Relaxed structures: SrCd2As2

In SrCd2As2, every As atom was replaced by P, Sb or Bi. Each began in the structure of SrCd2As2, and the atoms and the lattice relaxed within its symmetry.

SrCd2P2 (P-3m1), relaxed in r2SCAN (VASP):
{"group": "P-3m1", "cell": {"a": 4.358, "c": 7.302}, "sites": [["Cd", "2d", "1/3", "2/3", 0.6352], ["P", "2d", "1/3", "2/3", 0.2542], ["Sr", "1a", 0, 0, 0]]}

SrCd2Bi2 (P-3m1), relaxed in PBEsol (VASP):
{"group": "P-3m1", "cell": {"a": 4.82, "c": 7.852}, "sites": [["Bi", "2d", "1/3", "2/3", 0.2443], ["Cd", "2d", "1/3", "2/3", 0.6286], ["Sr", "1a", 0, 0, 0]]}

SrCd2Bi2 (P-3m1), relaxed in LDA (SIESTA):
{"group": "P-3m1", "cell": {"a": 4.775, "c": 7.704}, "sites": [["Bi", "2d", "1/3", "2/3", 0.2418], ["Cd", "2d", "1/3", "2/3", 0.6283], ["Sr", "1a", 0, 0, 0]]}

SrCd2Sb2 (P-3m1), held on the lattice of SrCd2As2, relaxed in r2SCAN (VASP):
{"group": "P-3m1", "cell": {"a": 4.48, "c": 7.451}, "sites": [["Cd", "2d", "1/3", "2/3", 0.6274], ["Sb", "2d", "1/3", "2/3", 0.2416], ["Sr", "1a", 0, 0, 0]]}

SrCd2Sb2 (P-3m1), held on the lattice of SrCd2As2, relaxed in PBEsol (VASP):
{"group": "P-3m1", "cell": {"a": 4.441, "c": 7.34}, "sites": [["Cd", "2d", "1/3", "2/3", 0.6275], ["Sb", "2d", "1/3", "2/3", 0.2386], ["Sr", "1a", 0, 0, 0]]}
